Relaxed structures: CdSbSnI

Hydrostatic pressure was applied to CdSbSnI. The atoms and the lattice relaxed at each pressure.

CdSbSnI (Pmmn), unstable to distortion according to a learned potential, relaxed in PBE+D3(BJ) (VASP):
{"group": "Pmmn", "origin": 2, "cell": {"a": 4.208, "b": 4.29, "c": 13.306}, "sites": [["Cd", "2a", 0.25, 0.25, 0.5933], ["I", "2b", 0.25, 0.75, 0.1006], ["Sb", "2a", 0.25, 0.25, 0.3725], ["Sn", "2b", 0.25, 0.75, 0.7983]]}

CdSbSnI (Pmmn), at 0.5 GPa, relaxed in PBE+D3(BJ) (VASP):
{"group": "Pmmn", "origin": 2, "cell": {"a": 4.2, "b": 4.275, "c": 13.169}, "sites": [["Cd", "2a", 0.25, 0.25, 0.5945], ["I", "2b", 0.25, 0.75, 0.0986], ["Sb", "2a", 0.25, 0.25, 0.372], ["Sn", "2b", 0.25, 0.75, 0.8]]}

CdSbSnI (Pmmn), at 1 GPa, relaxed in PBE+D3(BJ) (VASP):
{"group": "Pmmn", "origin": 2, "cell": {"a": 4.193, "b": 4.262, "c": 13.047}, "sites": [["Cd", "2a", 0.25, 0.25, 0.5955], ["I", "2b", 0.25, 0.75, 0.0972], ["Sb", "2a", 0.25, 0.25, 0.3716], ["Sn", "2b", 0.25, 0.75, 0.8016]]}

CdSbSnI (Pmmn), at 1.5 GPa, relaxed in PBE+D3(BJ) (VASP):
{"group": "Pmmn", "origin": 2, "cell": {"a": 4.187, "b": 4.247, "c": 12.95}, "sites": [["Cd", "2a", 0.25, 0.25, 0.5963], ["I", "2b", 0.25, 0.75, 0.096], ["Sb", "2a", 0.25, 0.25, 0.3712], ["Sn", "2b", 0.25, 0.75, 0.8027]]}

CdSbSnI (Pmmn), at 2 GPa, relaxed in PBE+D3(BJ) (VASP):
{"group": "Pmmn", "origin": 2, "cell": {"a": 4.185, "b": 4.226, "c": 12.87}, "sites": [["Cd", "2a", 0.25, 0.25, 0.5965], ["I", "2b", 0.25, 0.75, 0.0951], ["Sb", "2a", 0.25, 0.25, 0.3706], ["Sn", "2b", 0.25, 0.75, 0.8037]]}
